Tetragonal Cu4Zn4Al from first principles

The starting structure is a calculated one from the Alexandria database (agm003596606).

Method
The geometry is from r2SCAN (VASP, 500 eV cutoff) under symmetry constraints. Values from the machine-learned potential PET-MAD-S 1.6 follow a separate relaxation.

Computing times, on virtual CPUs of a shared Intel Xeon server
Method | k-points | One run
r2SCAN (VASP) | 8×8×8 | not given
r2SCAN (GPAW) | 8×8×8 | 3 min on 8 CPUs
r2SCAN+D4 (VASP) | 8×8×8 | not given
MS-PBEl (VASP) | 8×8×8 | not given
HSE06 (VASP) | 8×8×8 | not given
PET-MAD-S 1.6 | n/a | under 1 s on 1 CPU
One run is the wall time to compute the 9-atom cell from scratch, at fixed geometry with those k-points, plus any analysis of its bands, orbitals and charges, which differs between methods. HSE06 (VASP) takes its exact exchange from every second k-point along each axis.

The density of states is a broadened average over interpolated bands, and can be 20% or more from the value at the Fermi level itself.

Structure
The crystal is tetragonal (I4/mmm). Its primitive cell in JSON:
{"lattice_angstrom": [[-3.8949, 3.8949, 1.9006], [3.8949, -3.8949, 1.9006], [3.8949, 3.8949, -1.9006]], "species": ["Al", "Cu", "Cu", "Cu", "Cu", "Zn", "Zn", "Zn", "Zn"], "fractional": [[0.0, 0.0, 0.0], [0.0, 0.3345, 0.3345], [0.0, 0.6655, 0.6655], [0.3345, 0.0, 0.3345], [0.6655, 0.0, 0.6655], [0.3301, 0.3301, 0.6602], [0.6699, 0.6699, 0.3398], [0.3301, 0.6699, 0.0], [0.6699, 0.3301, 0.0]]}

Properties
Property | Method and value
Formation energy (eV/atom) | r2SCAN gives −0.076, PET-MAD-S 1.6 gives −0.087
Volume per atom (Å³) | r2SCAN gives 12.81, PET-MAD-S 1.6 gives 12.77
Bulk modulus (GPa) | PET-MAD-S 1.6 gives 113
Density of states at E_F (states/eV per atom) | r2SCAN gives 0.22

It has no band gap in r2SCAN. It has none in HSE06 either.

Stability
At 0 K, PET-MAD-S 1.6 finds no imaginary vibration in a supercell of 72 atoms.